Relaxed structures: ZrN

The outermost plane of N on both faces of a (10-10) film of ZrN was replaced by C, P or As. The film has 12 atoms in its cell. They relaxed, at the in-plane lattice that an earlier step gave it.

A (10-10) film of ZrN, about 8 Å thick, relaxed in PBEsol (Quantum ESPRESSO):
12
Lattice="3.1706 0 0 0 5.6402 0 0 0 20.3243" pbc="T T F"
N 0 4.23 6.817
Zr 1.585 2.872 7.404
Zr 1.585 5.589 7.404
N 0 1.41 8.358
N 1.585 4.23 9.237
Zr 0 0 10.162
Zr 0 2.82 10.162
N 1.585 1.41 11.087
N 0 4.23 11.967
Zr 1.585 0.051 12.92
Zr 1.585 2.769 12.92
N 0 1.41 13.507

A (10-10) film of ZrN, about 8 Å thick, with C for the outermost N, relaxed in PBEsol (Quantum ESPRESSO):
12
Lattice="3.1706 0 0 0 5.6402 0 0 0 19.6956" pbc="T T F"
C 0 4.23 6.378
Zr 1.585 2.877 7.088
Zr 1.585 5.583 7.088
N 0 1.41 8.027
N 1.585 4.23 8.951
Zr 0 0 9.848
Zr 0 2.82 9.848
N 1.585 1.41 10.744
N 0 4.23 11.669
Zr 1.585 0.057 12.608
Zr 1.585 2.763 12.608
C 0 1.41 13.318

A (10-10) film of ZrN, about 8 Å thick, with P for the outermost N, relaxed in PBEsol (Quantum ESPRESSO):
12
Lattice="3.1706 0 0 0 5.6402 0 0 0 19.6956" pbc="T T F"
P 0 4.23 5.643
Zr 1.585 2.832 7.152
Zr 1.585 5.628 7.152
N 0 1.41 7.993
N 1.585 4.23 8.885
Zr 0 0 9.848
Zr 0 2.82 9.848
N 1.585 1.41 10.81
N 0 4.23 11.703
Zr 1.585 0.012 12.544
Zr 1.585 2.808 12.544
P 0 1.41 14.052

A (10-10) film of ZrN, about 8 Å thick, with As for the outermost N, relaxed in PBEsol (Quantum ESPRESSO):
12
Lattice="3.1706 0 0 0 5.6402 0 0 0 19.6956" pbc="T T F"
As 0 4.23 5.392
Zr 1.585 2.821 7.159
Zr 1.585 5.639 7.159
N 0 1.41 7.993
N 1.585 4.23 8.883
Zr 0 0 9.848
Zr 0 2.82 9.848
N 1.585 1.41 10.813
N 0 4.23 11.703
Zr 1.585 0.001 12.537
Zr 1.585 2.819 12.537
As 0 1.41 14.304
